Relaxed structures: Ti5Mo4Co

In Ti5Mo4Co, every Co atom was replaced by Ni, Ru or Ir. Each began in the structure of Ti5Mo4Co, and the atoms and the lattice relaxed within its symmetry.

Ti5Mo4Co (P4/mmm), spin-polarized, relaxed in r2SCAN (our DFT code):
{"group": "P4/mmm", "cell": {"a": 3.113, "c": 15.713}, "sites": [["Co", "1d", 0.5, 0.5, 0.5], ["Mo", "2h", 0.5, 0.5, 0.1014], ["Mo", "2h", 0.5, 0.5, 0.3054], ["Ti", "1a", 0, 0, 0], ["Ti", "2g", 0, 0, 0.2053], ["Ti", "2g", 0, 0, 0.4063]]}

Ti5Mo4Co (P4/mmm), spin-polarized, relaxed in PBEsol (our DFT code):
{"group": "P4/mmm", "cell": {"a": 3.082, "c": 15.554}, "sites": [["Co", "1d", 0.5, 0.5, 0.5], ["Mo", "2h", 0.5, 0.5, 0.1016], ["Mo", "2h", 0.5, 0.5, 0.3062], ["Ti", "1a", 0, 0, 0], ["Ti", "2g", 0, 0, 0.2058], ["Ti", "2g", 0, 0, 0.4072]]}

Ti5Mo4Co (P4/mmm), spin-polarized, relaxed in SOGGA (VASP):
{"group": "P4/mmm", "cell": {"a": 3.074, "c": 15.524}, "sites": [["Co", "1d", 0.5, 0.5, 0.5], ["Mo", "2h", 0.5, 0.5, 0.1017], ["Mo", "2h", 0.5, 0.5, 0.3062], ["Ti", "1a", 0, 0, 0], ["Ti", "2g", 0, 0, 0.2058], ["Ti", "2g", 0, 0, 0.4073]]}

Ti5Mo4Co (P4/mmm), spin-polarized, relaxed in r2SCAN+rVV10 (our DFT code):
{"group": "P4/mmm", "cell": {"a": 3.105, "c": 15.668}, "sites": [["Co", "1d", 0.5, 0.5, 0.5], ["Mo", "2h", 0.5, 0.5, 0.1014], ["Mo", "2h", 0.5, 0.5, 0.3055], ["Ti", "1a", 0, 0, 0], ["Ti", "2g", 0, 0, 0.2053], ["Ti", "2g", 0, 0, 0.4064]]}

Ti5Mo4Ni (P4/mmm), relaxed in SOGGA (VASP):
{"group": "P4/mmm", "cell": {"a": 3.1, "c": 15.372}, "sites": [["Mo", "2h", 0.5, 0.5, 0.1013], ["Mo", "2h", 0.5, 0.5, 0.3066], ["Ni", "1d", 0.5, 0.5, 0.5], ["Ti", "1a", 0, 0, 0], ["Ti", "2g", 0, 0, 0.2057], ["Ti", "2g", 0, 0, 0.405]]}

Ti5Mo4Ni (P4/mmm), relaxed in r2SCAN+rVV10 (our DFT code):
{"group": "P4/mmm", "cell": {"a": 3.124, "c": 15.503}, "sites": [["Mo", "2h", 0.5, 0.5, 0.1013], ["Mo", "2h", 0.5, 0.5, 0.307], ["Ni", "1d", 0.5, 0.5, 0.5], ["Ti", "1a", 0, 0, 0], ["Ti", "2g", 0, 0, 0.206], ["Ti", "2g", 0, 0, 0.4049]]}

Ti5Mo4Ni (P4/mmm), relaxed in HSE06 (our DFT code):
{"group": "P4/mmm", "cell": {"a": 3.125, "c": 15.508}, "sites": [["Mo", "2h", 0.5, 0.5, 0.1], ["Mo", "2h", 0.5, 0.5, 0.3068], ["Ni", "1d", 0.5, 0.5, 0.5], ["Ti", "1a", 0, 0, 0], ["Ti", "2g", 0, 0, 0.2062], ["Ti", "2g", 0, 0, 0.4033]]}

Ti5Mo4Ni (P4/mmm), relaxed in HISS (our DFT code):
{"group": "P4/mmm", "cell": {"a": 3.113, "c": 15.552}, "sites": [["Mo", "2h", 0.5, 0.5, 0.0999], ["Mo", "2h", 0.5, 0.5, 0.3074], ["Ni", "1d", 0.5, 0.5, 0.5], ["Ti", "1a", 0, 0, 0], ["Ti", "2g", 0, 0, 0.2069], ["Ti", "2g", 0, 0, 0.4034]]}

Ti5Mo4Ru (P4/mmm), relaxed in PBEsol (our DFT code):
{"group": "P4/mmm", "cell": {"a": 3.098, "c": 15.659}, "sites": [["Mo", "2h", 0.5, 0.5, 0.1001], ["Mo", "2h", 0.5, 0.5, 0.3012], ["Ru", "1d", 0.5, 0.5, 0.5], ["Ti", "1a", 0, 0, 0], ["Ti", "2g", 0, 0, 0.2024], ["Ti", "2g", 0, 0, 0.4037]]}

Ti5Mo4Ru (P4/mmm), relaxed in SOGGA (VASP):
{"group": "P4/mmm", "cell": {"a": 3.091, "c": 15.617}, "sites": [["Mo", "2h", 0.5, 0.5, 0.1002], ["Mo", "2h", 0.5, 0.5, 0.3012], ["Ru", "1d", 0.5, 0.5, 0.5], ["Ti", "1a", 0, 0, 0], ["Ti", "2g", 0, 0, 0.2024], ["Ti", "2g", 0, 0, 0.4038]]}

Ti5Mo4Ru (P4/mmm), relaxed in r2SCAN+rVV10 (our DFT code):
{"group": "P4/mmm", "cell": {"a": 3.111, "c": 15.794}, "sites": [["Mo", "2h", 0.5, 0.5, 0.1005], ["Mo", "2h", 0.5, 0.5, 0.3015], ["Ru", "1d", 0.5, 0.5, 0.5], ["Ti", "1a", 0, 0, 0], ["Ti", "2g", 0, 0, 0.2027], ["Ti", "2g", 0, 0, 0.4041]]}

Ti5Mo4Ru (P4/mmm), relaxed in HSE06 (our DFT code):
{"group": "P4/mmm", "cell": {"a": 3.103, "c": 15.833}, "sites": [["Mo", "2h", 0.5, 0.5, 0.1003], ["Mo", "2h", 0.5, 0.5, 0.3013], ["Ru", "1d", 0.5, 0.5, 0.5], ["Ti", "1a", 0, 0, 0], ["Ti", "2g", 0, 0, 0.2033], ["Ti", "2g", 0, 0, 0.4043]]}

Ti5Mo4Ru (P4/mmm), relaxed in HISS (our DFT code):
{"group": "P4/mmm", "cell": {"a": 3.08, "c": 16.036}, "sites": [["Mo", "2h", 0.5, 0.5, 0.1018], ["Mo", "2h", 0.5, 0.5, 0.3026], ["Ru", "1d", 0.5, 0.5, 0.5], ["Ti", "1a", 0, 0, 0], ["Ti", "2g", 0, 0, 0.2048], ["Ti", "2g", 0, 0, 0.4056]]}

Ti5Mo4Ir (P4/mmm), relaxed in SOGGA (VASP):
{"group": "P4/mmm", "cell": {"a": 3.09, "c": 15.702}, "sites": [["Ir", "1d", 0.5, 0.5, 0.5], ["Mo", "2h", 0.5, 0.5, 0.1003], ["Mo", "2h", 0.5, 0.5, 0.3011], ["Ti", "1a", 0, 0, 0], ["Ti", "2g", 0, 0, 0.2025], ["Ti", "2g", 0, 0, 0.4005]]}

Ti5Mo4Ir (P4/mmm), relaxed in r2SCAN+rVV10 (our DFT code):
{"group": "P4/mmm", "cell": {"a": 3.114, "c": 15.836}, "sites": [["Ir", "1d", 0.5, 0.5, 0.5], ["Mo", "2h", 0.5, 0.5, 0.1004], ["Mo", "2h", 0.5, 0.5, 0.3014], ["Ti", "1a", 0, 0, 0], ["Ti", "2g", 0, 0, 0.2027], ["Ti", "2g", 0, 0, 0.4006]]}

Ti5Mo4Ir (P4/mmm), relaxed in HSE06 (our DFT code):
{"group": "P4/mmm", "cell": {"a": 3.106, "c": 15.878}, "sites": [["Ir", "1d", 0.5, 0.5, 0.5], ["Mo", "2h", 0.5, 0.5, 0.1002], ["Mo", "2h", 0.5, 0.5, 0.3014], ["Ti", "1a", 0, 0, 0], ["Ti", "2g", 0, 0, 0.2035], ["Ti", "2g", 0, 0, 0.4001]]}

Ti5Mo4Ir (P4/mmm), relaxed in HISS (our DFT code):
{"group": "P4/mmm", "cell": {"a": 3.094, "c": 15.931}, "sites": [["Ir", "1d", 0.5, 0.5, 0.5], ["Mo", "2h", 0.5, 0.5, 0.1006], ["Mo", "2h", 0.5, 0.5, 0.3021], ["Ti", "1a", 0, 0, 0], ["Ti", "2g", 0, 0, 0.2044], ["Ti", "2g", 0, 0, 0.4003]]}
